Relaxed structures: GaN

In GaN, one Ga atom in 18 was replaced by Mo, Sb or Te. All runs used one cell of 36 atoms, in which the atoms and the lattice relaxed.

GaN (P63mc), relaxed in HISS:
{"group": "P6_3mc", "cell": {"a": 3.163, "c": 5.142}, "sites": [["Ga", "2b", "1/3", "2/3", 0.5002], ["N", "2b", "1/3", "2/3", 0.123]]}

Mo substituting for Ga in GaN (P63mc), 1 in 18, spin-polarized, relaxed in r2SCAN:
{"group": "R3m", "cell": {"a": 9.617, "c": 15.609}, "sites": [["Ga", "3a", 0, 0, 0.1116], ["Ga", "3a", 0, 0, 0.4459], ["Ga", "9b", 0.1071, 0.5536, 0.2762], ["Ga", "9b", 0.1108, 0.2215, 0.2787], ["Ga", "9b", 0.111, 0.5555, 0.611], ["Ga", "18c", 0.0003, 0.337, 0.7785], ["Mo", "3a", 0, 0, 0.7696], ["N", "3a", 0, 0, 0.2374], ["N", "3a", 0, 0, 0.5735], ["N", "3a", 0, 0, 0.9025], ["N", "9b", 0.1014, 0.5507, 0.4021], ["N", "9b", 0.1106, 0.2213, 0.0698], ["N", "9b", 0.111, 0.2221, 0.4047], ["N", "18c", 0.0013, 0.3344, 0.9036]]}

Mo substituting for Ga in GaN (P63mc), 1 in 18, spin-polarized, relaxed in PBEsol:
{"group": "R3m", "cell": {"a": 9.612, "c": 15.601}, "sites": [["Ga", "3a", 0, 0, 0.1117], ["Ga", "3a", 0, 0, 0.4462], ["Ga", "9b", 0.1071, 0.5536, 0.2764], ["Ga", "9b", 0.1107, 0.2214, 0.279], ["Ga", "9b", 0.1109, 0.2218, 0.9439], ["Ga", "18c", 0.0002, 0.3371, 0.7787], ["Mo", "3a", 0, 0, 0.7682], ["N", "3a", 0, 0, 0.2375], ["N", "3a", 0, 0, 0.5738], ["N", "3a", 0, 0, 0.9004], ["N", "9b", 0.1024, 0.5512, 0.4025], ["N", "9b", 0.1105, 0.221, 0.0695], ["N", "9b", 0.111, 0.222, 0.4049], ["N", "18c", 0.0013, 0.3346, 0.9038]]}

Mo substituting for Ga in GaN (P63mc), 1 in 18, spin-polarized, relaxed in r2SCAN+rVV10:
{"group": "R3m", "cell": {"a": 9.596, "c": 15.571}, "sites": [["Ga", "3a", 0, 0, 0.1116], ["Ga", "3a", 0, 0, 0.4461], ["Ga", "9b", 0.1069, 0.5535, 0.2762], ["Ga", "9b", 0.1107, 0.2215, 0.2788], ["Ga", "9b", 0.1111, 0.2221, 0.9442], ["Ga", "18c", 0.0003, 0.3371, 0.7785], ["Mo", "3a", 0, 0, 0.7689], ["N", "3a", 0, 0, 0.2374], ["N", "3a", 0, 0, 0.5738], ["N", "3a", 0, 0, 0.9021], ["N", "9b", 0.1008, 0.5504, 0.4021], ["N", "9b", 0.1106, 0.2212, 0.0698], ["N", "9b", 0.111, 0.222, 0.4048], ["N", "18c", 0.0013, 0.3345, 0.9036]]}

Sb substituting for Ga in GaN (P63mc), 1 in 18, relaxed in r2SCAN:
{"group": "R3m", "cell": {"a": 9.602, "c": 15.84}, "sites": [["Ga", "3a", 0, 0, 0.0974], ["Ga", "3a", 0, 0, 0.441], ["Ga", "9b", 0.1065, 0.5532, 0.6178], ["Ga", "9b", 0.1083, 0.5542, 0.2723], ["Ga", "9b", 0.11, 0.2199, 0.2744], ["Ga", "18c", 0.0003, 0.3312, 0.4448], ["N", "3a", 0, 0, 0.2324], ["N", "3a", 0, 0, 0.5666], ["N", "3a", 0, 0, 0.9537], ["N", "9b", 0.0997, 0.5498, 0.7416], ["N", "9b", 0.1023, 0.5511, 0.3954], ["N", "9b", 0.11, 0.555, 0.0675], ["N", "18c", 0.0016, 0.3366, 0.5686], ["Sb", "3a", 0, 0, 0.7823]]}

Sb substituting for Ga in GaN (P63mc), 1 in 18, relaxed in PBEsol:
{"group": "R3m", "cell": {"a": 9.606, "c": 15.83}, "sites": [["Ga", "3a", 0, 0, 0.108], ["Ga", "3a", 0, 0, 0.4425], ["Ga", "9b", 0.1074, 0.5537, 0.2728], ["Ga", "9b", 0.1076, 0.5538, 0.6171], ["Ga", "9b", 0.1108, 0.2217, 0.2763], ["Ga", "18c", 0.0018, 0.3339, 0.1114], ["N", "3a", 0, 0, 0.2353], ["N", "3a", 0, 0, 0.5678], ["N", "3a", 0, 0, 0.9335], ["N", "9b", 0.0949, 0.5475, 0.3952], ["N", "9b", 0.1063, 0.5531, 0.7405], ["N", "9b", 0.1102, 0.5551, 0.0686], ["N", "18c", 0.0004, 0.3361, 0.5687], ["Sb", "3a", 0, 0, 0.782]]}

Sb substituting for Ga in GaN (P63mc), 1 in 18, relaxed in r2SCAN+rVV10:
{"group": "R3m", "cell": {"a": 9.58, "c": 15.805}, "sites": [["Ga", "3a", 0, 0, 0.1075], ["Ga", "3a", 0, 0, 0.7644], ["Ga", "9b", 0.1064, 0.5532, 0.2845], ["Ga", "9b", 0.1084, 0.5542, 0.9389], ["Ga", "9b", 0.11, 0.22, 0.9411], ["Ga", "18c", 0.0004, 0.3313, 0.1115], ["N", "3a", 0, 0, 0.2331], ["N", "3a", 0, 0, 0.6202], ["N", "3a", 0, 0, 0.899], ["N", "9b", 0.0997, 0.5499, 0.4083], ["N", "9b", 0.1023, 0.5512, 0.0621], ["N", "9b", 0.11, 0.555, 0.7341], ["N", "18c", 0.0016, 0.3366, 0.2352], ["Sb", "3a", 0, 0, 0.4493]]}

Sb substituting for Ga in GaN (P63mc), 1 in 18, relaxed in HISS:
{"group": "R3m", "cell": {"a": 9.534, "c": 15.73}, "sites": [["Ga", "3a", 0, 0, 0.0961], ["Ga", "3a", 0, 0, 0.4406], ["Ga", "9b", 0.107, 0.5535, 0.6179], ["Ga", "9b", 0.1084, 0.5542, 0.272], ["Ga", "9b", 0.1099, 0.2199, 0.2741], ["Ga", "18c", 0.0006, 0.3315, 0.4448], ["N", "3a", 0, 0, 0.2327], ["N", "3a", 0, 0, 0.5663], ["N", "3a", 0, 0, 0.957], ["N", "9b", 0.0987, 0.5493, 0.742], ["N", "9b", 0.1049, 0.5524, 0.3954], ["N", "9b", 0.1098, 0.5549, 0.0675], ["N", "18c", 0.0016, 0.3314, 0.9019], ["Sb", "3a", 0, 0, 0.7811]]}

Sb substituting for Ga in GaN (P63mc), 1 in 18, relaxed in HSE06:
{"group": "R3m", "cell": {"a": 9.602, "c": 15.826}, "sites": [["Ga", "3a", 0, 0, 0.1074], ["Ga", "3a", 0, 0, 0.763], ["Ga", "9b", 0.1067, 0.5533, 0.2844], ["Ga", "9b", 0.1085, 0.5542, 0.9388], ["Ga", "9b", 0.1099, 0.2198, 0.9408], ["Ga", "18c", 0.0005, 0.3313, 0.1115], ["N", "3a", 0, 0, 0.2331], ["N", "3a", 0, 0, 0.6223], ["N", "3a", 0, 0, 0.8991], ["N", "9b", 0.0991, 0.5495, 0.4084], ["N", "9b", 0.104, 0.552, 0.0623], ["N", "9b", 0.1099, 0.555, 0.7342], ["N", "18c", 0.0016, 0.3316, 0.5686], ["Sb", "3a", 0, 0, 0.4486]]}

Te substituting for Ga in GaN (P63mc), 1 in 18, spin-polarized, relaxed in r2SCAN:
{"group": "R3m", "cell": {"a": 9.612, "c": 15.85}, "sites": [["Ga", "3a", 0, 0, 0.1099], ["Ga", "3a", 0, 0, 0.4423], ["Ga", "9b", 0.1051, 0.5526, 0.6176], ["Ga", "9b", 0.1078, 0.5539, 0.2725], ["Ga", "9b", 0.111, 0.2221, 0.2764], ["Ga", "18c", 0.0012, 0.3338, 0.111], ["N", "3a", 0, 0, 0.2359], ["N", "3a", 0, 0, 0.5674], ["N", "3a", 0, 0, 0.9309], ["N", "9b", 0.0886, 0.5443, 0.3938], ["N", "9b", 0.1074, 0.5537, 0.7403], ["N", "9b", 0.1105, 0.5553, 0.0686], ["N", "18c", 0, 0.336, 0.5684], ["Te", "3a", 0, 0, 0.7901]]}

Te substituting for Ga in GaN (P63mc), 1 in 18, spin-polarized, relaxed in PBEsol:
{"group": "R3m", "cell": {"a": 9.611, "c": 15.849}, "sites": [["Ga", "3a", 0, 0, 0.11], ["Ga", "3a", 0, 0, 0.4425], ["Ga", "9b", 0.1052, 0.5526, 0.6174], ["Ga", "9b", 0.1078, 0.5539, 0.2725], ["Ga", "9b", 0.111, 0.2219, 0.2766], ["Ga", "18c", 0.0015, 0.3341, 0.1112], ["N", "3a", 0, 0, 0.2358], ["N", "3a", 0, 0, 0.5676], ["N", "3a", 0, 0, 0.9299], ["N", "9b", 0.0896, 0.5448, 0.3942], ["N", "9b", 0.1076, 0.5538, 0.7402], ["N", "9b", 0.1106, 0.5553, 0.0687], ["N", "18c", 0.0026, 0.3333, 0.9018], ["Te", "3a", 0, 0, 0.7888]]}

Te substituting for Ga in GaN (P63mc), 1 in 18, spin-polarized, relaxed in r2SCAN+rVV10:
{"group": "R3m", "cell": {"a": 9.588, "c": 15.823}, "sites": [["Ga", "3a", 0, 0, 0.1098], ["Ga", "3a", 0, 0, 0.4421], ["Ga", "9b", 0.1051, 0.5525, 0.6178], ["Ga", "9b", 0.1079, 0.554, 0.2724], ["Ga", "9b", 0.111, 0.2221, 0.2764], ["Ga", "18c", 0.0011, 0.3339, 0.1111], ["N", "3a", 0, 0, 0.2358], ["N", "3a", 0, 0, 0.5672], ["N", "3a", 0, 0, 0.9316], ["N", "9b", 0.0894, 0.5447, 0.3937], ["N", "9b", 0.1072, 0.5536, 0.7405], ["N", "9b", 0.1105, 0.5552, 0.0685], ["N", "18c", 0.0001, 0.3361, 0.5683], ["Te", "3a", 0, 0, 0.7903]]}
